Relaxed structures: SnGe6

In SnGe6, one Ge atom in 24 (site 2 of 7) was replaced by Al or As. All runs used one cell of 28 atoms, in which the atoms and the lattice relaxed.

SnGe6 (Imm2), relaxed in r2SCAN:
{"group": "Imm2", "cell": {"a": 4.103, "b": 28.801, "c": 5.799}, "sites": [["Ge", "2a", 0, 0, 0.7534], ["Ge", "2b", 0, 0.5, 0.0075], ["Ge", "4d", 0, 0.069, 0.0087], ["Ge", "4d", 0, 0.1371, 0.7499], ["Ge", "4d", 0, 0.2091, 0.975], ["Ge", "4d", 0, 0.3632, 0.0101], ["Ge", "4d", 0, 0.4312, 0.7529], ["Sn", "4d", 0, 0.2882, 0.7479]]}

SnGe6 (started in Imm2), relaxed in PBEsol (doubtful: it relaxed to a cell whose proportions differ from the given one's by over 8%):
{"group": "Cm", "cell": {"a": 7.099, "b": 28.784, "c": 4.096, "beta": 125.23}, "sites": [["Ge", "2a", 0.0075, 0, 0.0076], ["Ge", "2a", 0.253, 0, 0.753], ["Ge", "4b", 0.0088, 0.4311, 0.0088], ["Ge", "4b", 0.0099, 0.1368, 0.0099], ["Ge", "4b", 0.2499, 0.137, 0.7499], ["Ge", "4b", 0.2525, 0.4313, 0.7525], ["Ge", "4b", 0.4747, 0.209, 0.9747], ["Sn", "4b", 0.249, 0.2882, 0.749]]}

Al substituting for Ge (site 2 of 7) in SnGe6 (Imm2), 1 in 24, relaxed in r2SCAN:
28
Lattice="4.0978 0.0025 -5.8039 4.0977 -0.0026 5.8038 -2.0488 -14.4301 -2.8956" pbc="T T T"
Ge 4.101 -3.932 -5.753
Ge 4.107 -0.011 -5.751
Ge 4.099 -12.426 -5.74
Ge 2.049 -3.952 -4.395
Ge 2.049 -12.446 -4.324
Sn 2.049 -8.3 -4.347
Ge 2.048 -6.011 -3.041
Ge 6.147 -1.979 -2.871
Ge 2.048 -10.476 -2.837
Ge 6.148 -10.513 -2.829
Ge 2.048 -2.002 -2.846
Sn -0.033 -6.099 -1.454
Sn 4.13 -6.103 -1.454
Ge 0 -14.415 -1.407
Ge 0.001 -10.463 -1.433
Ge 4.097 -10.478 -1.435
Ge 4.124 -1.976 -1.445
Ge 0.009 -8.383 -0.14
Ge 4.089 -8.393 -0.142
Ge 4.095 -3.933 0.05
Ge 4.096 -12.452 0.061
Ge 4.088 -0.001 0.051
Al 2.049 -3.96 1.439
Ge 2.049 -12.469 1.481
Sn 2.049 -8.354 1.475
Ge 6.146 -0.013 1.471
Ge 2.049 -6.063 2.712
Ge 4.072 -1.985 4.359

Al substituting for Ge (site 2 of 7) in SnGe6 (Imm2), 1 in 24, relaxed in PBEsol (doubtful: it relaxed to a cell whose proportions differ from the given one's by over 8%):
28
Lattice="4.0941 0.0025 -5.7983 4.094 -0.0025 5.7982 -2.0471 -14.4158 -2.8929" pbc="T T T"
Ge 4.095 -12.413 -5.733
Ge 4.097 -3.928 -5.747
Ge 4.104 -0.014 -5.744
Ge 2.047 -3.946 -4.392
Ge 2.047 -12.434 -4.322
Sn 2.047 -8.288 -4.339
Ge 2.046 -6.001 -3.033
Ge 6.141 -1.973 -2.868
Ge 2.046 -10.464 -2.836
Ge 6.143 -10.507 -2.825
Ge 2.046 -2.001 -2.842
Sn -0.036 -6.093 -1.45
Sn 4.13 -6.098 -1.45
Ge 0 -14.398 -1.408
Ge 0.002 -10.453 -1.432
Ge 4.093 -10.471 -1.435
Ge 4.12 -1.973 -1.446
Ge 0.01 -8.373 -0.14
Ge 4.085 -8.385 -0.142
Ge 4.09 -3.929 0.049
Ge 4.093 -12.443 0.061
Ge 4.084 -0.001 0.052
Al 2.047 -3.951 1.436
Ge 2.047 -12.46 1.477
Sn 2.048 -8.35 1.478
Ge 6.141 -0.016 1.467
Ge 2.047 -6.056 2.704
Ge 4.068 -1.983 4.353

As substituting for Ge (site 2 of 7) in SnGe6 (Imm2), 1 in 24, relaxed in r2SCAN:
28
Lattice="4.134 -0.0035 -5.8058 4.1317 0.0033 5.8042 -2.0655 -14.4422 -2.9106" pbc="T T T"
Ge 2.06 -14.433 -8.676
Ge 4.132 -12.455 -5.764
Ge 4.081 -3.96 -5.753
Ge 2.07 -12.454 -4.353
Sn 2.069 -8.342 -4.374
Ge 2.068 -3.963 -4.321
Ge 2.067 -6.055 -3.052
Ge 2.075 -14.434 -2.867
Ge 6.199 -10.488 -2.859
Ge 2.068 -10.499 -2.848
Ge 2.067 -1.982 -2.85
Ge 6.199 -1.961 -2.821
Ge 0 -14.435 -1.456
Ge -0.003 -10.491 -1.472
Ge 4.137 -10.484 -1.47
Sn 0.015 -6.123 -1.464
Sn 4.12 -6.122 -1.465
Ge 4.135 -14.431 -1.441
Ge 4.119 -1.985 -1.424
Ge -0.012 -8.416 -0.159
Ge 4.145 -8.411 -0.155
Ge 4.135 -12.443 0.043
Ge 4.185 -3.957 0.054
Ge 2.065 -12.445 1.448
Sn 2.066 -8.329 1.403
As 2.066 -3.951 1.446
Ge 2.066 -6.053 2.775
Ge 4.147 -1.98 4.38

As substituting for Ge (site 2 of 7) in SnGe6 (Imm2), 1 in 24, relaxed in PBEsol (doubtful: it relaxed to a cell whose proportions differ from the given one's by over 8%):
28
Lattice="4.1283 -0.0034 -5.7988 4.1259 0.0032 5.7971 -2.0626 -14.4277 -2.9067" pbc="T T T"
Ge 2.057 -14.416 -8.666
Ge 4.126 -12.447 -5.757
Ge 4.08 -3.956 -5.746
Sn 2.067 -8.335 -4.364
Ge 2.066 -12.443 -4.35
Ge 2.066 -3.955 -4.314
Ge 2.064 -6.05 -3.051
Ge 2.073 -14.419 -2.864
Ge 6.19 -10.474 -2.856
Ge 2.065 -10.49 -2.844
Ge 2.064 -1.974 -2.847
Ge 6.19 -1.961 -2.816
Ge 0 -14.424 -1.458
Ge -0.003 -10.485 -1.472
Ge 4.131 -10.476 -1.47
Sn 0.019 -6.119 -1.457
Sn 4.11 -6.117 -1.458
Ge 4.13 -14.414 -1.442
Ge 4.111 -1.983 -1.425
Ge -0.013 -8.411 -0.158
Ge 4.14 -8.405 -0.154
Ge 4.129 -12.431 0.044
Ge 4.175 -3.954 0.055
Ge 2.062 -12.431 1.444
Sn 2.062 -8.314 1.406
As 2.062 -3.945 1.445
Ge 2.063 -6.042 2.776
Ge 4.143 -1.976 4.372
